Relaxed structures: MgSb2F8

Sheets with different numbers of (001) layers were taken from layered MgSb2F8, stacked as in the bulk. Indices refer to the conventional cell of the ordered crystal (C2/m). Each sheet stands free in vacuum, and its atoms and in-plane lattice relaxed.

MgSb2F8 (C2/m), relaxed in HSE06+D3 (VASP):
{"group": "C2/m", "cell": {"a": 9.304, "b": 6.925, "c": 5.161, "beta": 107.71}, "sites": [["F", "4i", 0.1028, 0.5, 0.8956], ["F", "4i", 0.1308, 0, 0.7505], ["F", "8j", 0.136, 0.1995, 0.2258], ["Mg", "2a", 0, 0, 0], ["Sb", "4i", 0.1651, 0.5, 0.302]]}

MgSb2F8 (C2/m), relaxed in rVV10 (our DFT code):
{"group": "C2/m", "cell": {"a": 9.556, "b": 7.073, "c": 4.961, "beta": 108.86}, "sites": [["F", "4i", 0.1002, 0.5, 0.877], ["F", "4i", 0.1275, 0, 0.7462], ["F", "8j", 0.1386, 0.1942, 0.2408], ["Mg", "2a", 0, 0, 0], ["Sb", "4i", 0.1723, 0.5, 0.3179]]}

A sheet of MgSb2F8 (C2/m), 1 layer, relaxed in HSE06+D3 (VASP):
11
Lattice="5.6853 0.0503 0 -1.6159 5.4511 0 0 0 15.9817" pbc="T T F"
Sb 1.25 3.331 6.508
F -0.354 4.518 6.691
F 0.119 1.656 6.91
F 2.521 4.903 6.91
F 2.914 2.101 7.474
Mg 0 0 7.991
F 1.156 3.401 8.508
F 1.549 0.598 9.072
F 3.951 3.845 9.072
F 4.423 0.984 9.29
Sb 2.82 2.17 9.474

A sheet of MgSb2F8 (C2/m), 1 layer, relaxed in rVV10 (our DFT code):
11
Lattice="5.7715 0.0373 0 -1.6536 5.5296 0 0 0 15.9817" pbc="T T F"
Sb 1.233 3.394 6.517
F -0.405 4.606 6.66
F 0.088 1.671 6.898
F 2.546 4.993 6.898
F 2.967 2.112 7.43
Mg 0 0 7.991
F 1.151 3.455 8.552
F 1.572 0.573 9.084
F 4.03 3.896 9.084
F 4.523 0.961 9.322
Sb 2.885 2.173 9.465

A sheet of MgSb2F8 (C2/m), 1 layer, relaxed in r2SCAN+D3(BJ) (our DFT code):
11
Lattice="5.6319 0.07 0 -1.5815 5.4057 0 0 0 15.9817" pbc="T T F"
Sb 1.257 3.306 6.5
F -0.345 4.491 6.673
F 0.1 1.659 6.925
F 2.493 4.895 6.925
F 2.907 2.086 7.481
Mg 0 0 7.991
F 1.144 3.39 8.501
F 1.557 0.581 9.057
F 3.951 3.817 9.057
F 4.396 0.984 9.308
Sb 2.793 2.17 9.482

A sheet of MgSb2F8 (C2/m), 2 layers, relaxed in HSE06+D3 (VASP):
22
Lattice="5.7299 0.04 0 -1.6388 5.4907 0 0 0 20.6753" pbc="T T F"
Sb 1.268 3.34 6.355
F -0.345 4.534 6.523
F 0.158 1.642 6.747
F 2.567 4.9 6.747
F 2.929 2.112 7.316
Mg -1.611 5.47 7.801
F 1.148 3.429 8.335
F 1.57 0.542 8.948
F 4.033 3.871 8.948
F 4.477 0.967 9.069
Sb 2.892 2.139 9.332
Sb -0.039 4.308 11.344
F -1.624 5.48 11.606
F 2.921 0.415 11.728
F 4.55 2.616 11.728
F 1.705 3.018 12.341
Mg 4.464 0.977 12.874
F -0.076 4.335 13.36
F 0.285 1.547 13.928
F 2.695 4.805 13.928
F 3.197 1.913 14.153
Sb 1.585 3.106 14.321

A sheet of MgSb2F8 (C2/m), 2 layers, relaxed in rVV10 (our DFT code):
22
Lattice="5.869 0.0267 0 -1.6922 5.6198 0 0 0 20.6753" pbc="T T F"
Sb 1.27 3.429 6.539
F -0.392 4.658 6.659
F 0.145 1.673 6.881
F 2.62 5.019 6.881
F 2.969 2.171 7.43
Mg -1.671 5.604 7.905
F 1.129 3.533 8.556
F 1.573 0.51 9.121
F 4.15 3.993 9.121
F 4.605 0.962 9.169
Sb 3.008 2.143 9.522
Sb -0.102 4.444 11.154
F 5.862 0.032 11.506
F 3.025 0.457 11.555
F 4.625 2.62 11.555
F 1.776 3.054 12.12
Mg 4.577 0.982 12.77
F -0.064 4.415 13.246
F 0.286 1.568 13.794
F 2.761 4.914 13.794
F 3.298 1.929 14.017
Sb 1.636 3.158 14.137

A sheet of MgSb2F8 (C2/m), 2 layers, relaxed in r2SCAN+D3(BJ) (our DFT code):
22
Lattice="5.6904 0.0563 0 -1.6117 5.4577 0 0 0 20.6753" pbc="T T F"
Sb 1.242 3.347 6.402
F -0.371 4.54 6.555
F 0.11 1.669 6.817
F 2.515 4.92 6.817
F 2.894 2.125 7.381
Mg 5.688 0.058 7.853
F 1.099 3.453 8.372
F 1.548 0.542 8.989
F 4.014 3.875 8.989
F 4.427 0.991 9.141
Sb 2.847 2.16 9.398
Sb 0.004 4.262 11.277
F -1.576 5.431 11.535
F 2.915 0.423 11.686
F 4.528 2.603 11.686
F 1.752 2.969 12.303
Mg 4.465 0.962 12.823
F -0.043 4.297 13.295
F 0.337 1.502 13.858
F 2.741 4.752 13.858
F 3.223 1.881 14.12
Sb 1.61 3.075 14.274
